Relaxed structures: IrAl

Superlattices of IrAl and RhAl were built with (001) interfaces. Each has n planes of Ir and then n of Rh, and n was varied. Each stands free: its atoms and lattice relaxed, so the two kinds of layer share one in-plane lattice. The two pure crystals are given unstrained, in the same structure.

IrAl (Pm-3m), relaxed in RPBE (VASP):
{"group": "Pm-3m", "cell": {"a": 3.03}, "sites": [["Al", "1a", 0, 0, 0], ["Ir", "1b", 0.5, 0.5, 0.5]]}

IrRhAl2 (P4/mmm), 1 + 1 superlattice, relaxed in PBEsol (our DFT code):
{"group": "P4/mmm", "cell": {"a": 2.98, "c": 5.965}, "sites": [["Al", "2g", 0, 0, 0.247], ["Ir", "1d", 0.5, 0.5, 0.5], ["Rh", "1c", 0.5, 0.5, 0]]}

IrRhAl2 (P4/mmm), 1 + 1 superlattice, relaxed in RPBE (VASP):
{"group": "P4/mmm", "cell": {"a": 3.024, "c": 6.052}, "sites": [["Al", "2g", 0, 0, 0.2476], ["Ir", "1d", 0.5, 0.5, 0.5], ["Rh", "1c", 0.5, 0.5, 0]]}

IrRhAl2 (P4/mmm), 1 + 1 superlattice, relaxed in r2SCAN (our DFT code):
{"group": "P4/mmm", "cell": {"a": 2.984, "c": 5.976}, "sites": [["Al", "2g", 0, 0, 0.2473], ["Ir", "1d", 0.5, 0.5, 0.5], ["Rh", "1c", 0.5, 0.5, 0]]}

IrRhAl2 (P4/mmm), 2 + 2 superlattice, relaxed in PBEsol (our DFT code):
{"group": "P4/mmm", "cell": {"a": 2.979, "c": 11.934}, "sites": [["Al", "1a", 0, 0, 0], ["Al", "1b", 0, 0, 0.5], ["Al", "2g", 0, 0, 0.2471], ["Ir", "2h", 0.5, 0.5, 0.3741], ["Rh", "2h", 0.5, 0.5, 0.1242]]}

IrRhAl2 (P4/mmm), 2 + 2 superlattice, relaxed in RPBE (VASP):
{"group": "P4/mmm", "cell": {"a": 3.023, "c": 12.109}, "sites": [["Al", "1a", 0, 0, 0], ["Al", "1b", 0, 0, 0.5], ["Al", "2g", 0, 0, 0.2476], ["Ir", "2h", 0.5, 0.5, 0.3743], ["Rh", "2h", 0.5, 0.5, 0.1244]]}
